Crystal record: ZnBi2PbO6 (R3)

This crystal was built from ZnBi2SnO6 (R3; itself made from BiFeO3 by substitution) by replacing Sn by Pb.

Method
The geometry is from PBEsol (VASP, 520 eV cutoff) under symmetry constraints. Single-point runs followed with the hybrid HSEsol (VASP). Values from the machine-learned potential MACE-MPA-0 follow a separate relaxation.

Computing times, on virtual CPUs of a shared server
Method | k-points | One run
PBEsol (VASP) | 5×5×5 | 3.3 min on 1 CPU
r2SCAN (VASP) | 5×5×5 | 6.4 min on 2 CPUs
HSEsol (VASP) | 3×3×3 | 3.1 min on 6 CPUs
MACE-MPA-0 | n/a | under 1 s on 1 CPU
One run is the wall time to compute the 10-atom cell from scratch, at fixed geometry with those k-points, plus any analysis of its bands, orbitals and charges, which differs between methods.

Spin-orbit coupling is left out of the properties listed below, though the crystal holds Bi and Pb. In PBEsol, the conduction edge lies off the points of symmetry and was only roughly located, which at times puts the electron mass 10% or more off. In PBEsol, the valence edge lies off the points of symmetry and was only roughly located, which at times puts the hole mass 10% or more off.

Structure
data_ZnBi2PbO6
_symmetry_space_group_name_H-M 'R3'
_symmetry_Int_Tables_number 146
_cell_length_a 5.804
_cell_length_b 5.804
_cell_length_c 14.463
_cell_angle_alpha 90
_cell_angle_beta 90
_cell_angle_gamma 120
loop_
_atom_site_label
_atom_site_fract_x
_atom_site_fract_y
_atom_site_fract_z
O1 0.2957 0.2425 0.1181
O2 0.0844 0.3608 0.2812
Zn1 0 0 0.2272
Pb1 0 0 0.7227
Bi1 0 0 0.5033
Bi2 0 0 0.0029

Properties
Property | Method and value
Band gap (eV) | PBEsol gives 1.74, HSEsol gives 2.76
Formation energy (eV/atom) | PBEsol gives −1.197, MACE-MPA-0 gives −1.277
Volume per atom (Å³) | PBEsol gives 14.07, MACE-MPA-0 gives 14.68
Bulk modulus (GPa) | MACE-MPA-0 gives 79
Harmonic-mean electron mass (m_e) | PBEsol gives 2.541
Harmonic-mean hole mass (m_e) | PBEsol gives 2.62

In PBEsol the gap is indirect; the valence edge is mainly O p; the conduction edge is mainly O p and Pb s.

Stability
At 0 K, PBEsol finds no imaginary vibration at the zone centre.